Crystal record: Ir5CoSi2Ge (Pm)

Ir5CoSi2Ge was modelled from Pd5CoSi2Ge (Pm; itself made from Pd2Si by substitution) by replacing Pd by Ir.

The geometry is from PBEsol (VASP, 500 eV cutoff) under symmetry constraints. Single-point runs followed with r2SCAN (VASP). Values from the machine-learned potential MACE-MPA-0 follow a separate relaxation.

Computing times, on virtual CPUs of a shared server
Method | k-points | One run
PBEsol (VASP) | 6×10×6 | 3.3 min on 8 CPUs
r2SCAN (VASP) | 6×10×6 | 6.8 min on 16 CPUs
MACE-MPA-0 | n/a | under 1 s on 1 CPU
One run is the wall time to compute the 9-atom cell from scratch, at fixed geometry with those k-points, plus any analysis of its bands, orbitals and charges, which differs between methods.

The density of states is a broadened average over interpolated bands, and can be 20% or more from the value at the Fermi level itself. The spins were started parallel, and another order may lie lower.

The crystal is monoclinic (Pm). Its primitive cell in extended XYZ format, in Å:
9
Lattice="6.3579 0 -0.0637 0 3.7236 0 -3.2346 0 5.1957" pbc="T T T"
Si -0.01 0 3.443
Si 6.346 1.862 -0.05
Co 0.76 0 1.308
Ge 3.016 0 1.622
Ir 3.933 0 3.79
Ir 4.748 0 0.006
Ir 1.819 1.862 3.014
Ir -0.956 1.862 2.25
Ir -0.804 1.862 5.081

Property | PBEsol | MACE-MPA-0 | r2SCAN
Formation energy (eV/atom) | −0.294 | −0.284 | n/a
Spin moment per atom (μB) | 0.17 | n/a | 0.25
Volume per atom (Å³) | 13.58 | 13.73 | n/a
Bulk modulus (GPa) | n/a | 262 | n/a
Density of states at E_F (states/eV per atom) | 0.78 | n/a | 0.53

It has no band gap in PBEsol, and the states at the Fermi level are mainly Ir d and Co d.

At 0 K, MACE-MPA-0 finds it unstable, with imaginary vibration in a supercell of 72 atoms (down to 34i cm⁻¹).